Orthorhombic CsRbBa2I6 from first principles

This crystal was built from CsBaI3 (Pnma) by replacing 50% of the Cs by Rb in an ordered pattern.

Method
Structure relaxed by PBEsol in the program GPAW. Also run on that structure: the hybrid HSE06@PBE (GPAW). Relaxed separately: the machine-learned potential PET-MAD-S 1.6.

Computing times, on virtual CPUs of a shared Intel Xeon server
Method | k-points | One run
PBEsol (GPAW) | 3×4×1 | 5.9 min on 2 CPUs
HSE06@PBE (GPAW) | 2×2×1 | 3 min on 8 CPUs
PET-MAD-S 1.6 | n/a | under 1 s on 1 CPU
One run is the wall time to compute the 20-atom cell from scratch, at fixed geometry with those k-points, plus any analysis of its bands, orbitals and charges, which differs between methods.

Spin-orbit coupling is left out of the properties listed below, though the crystal holds I. The formation energy's elemental references include the I2 molecule.

Properties
Band gap (eV): PBEsol gives 3.57, HSE06@PBE gives 4.58
Formation energy (eV/atom): PBEsol gives −1.901, PET-MAD-S 1.6 gives −2.124
Volume per atom (Å³): PBEsol gives 46.70, PET-MAD-S 1.6 gives 48.79
Bulk modulus (GPa): PET-MAD-S 1.6 gives 12

In PBEsol the gap is direct; the valence edge is mainly I p.

Stability
At 0 K, PET-MAD-S 1.6 finds no imaginary vibration in a supercell of 40 atoms.

Structure
The crystal is orthorhombic (Pmn21). Its primitive cell in extended XYZ format, in Å:
20
Lattice="0 9.0941 0 0 0 5.1872 19.8007 0 0" pbc="T T T"
I 1.115 3.257 3.89
I 18.722 5.639 1.297
I 8.822 8.002 3.89
I 11.015 1.29 1.297
I 1.88 8.936 1.297
I 17.952 9.08 3.89
I 8.052 4.561 1.297
I 11.78 4.706 3.89
I 15.636 2.896 1.297
I 4.147 5.958 3.89
I 14.047 7.683 1.297
I 5.736 1.651 3.89
Rb 13.861 1.18 3.89
Rb 3.96 3.367 1.297
Cs 5.875 7.968 1.297
Cs 15.775 5.673 3.89
Ba 18.932 2.069 1.297
Ba 0.883 6.844 3.89
Ba 10.784 6.797 1.297
Ba 9.031 2.479 3.89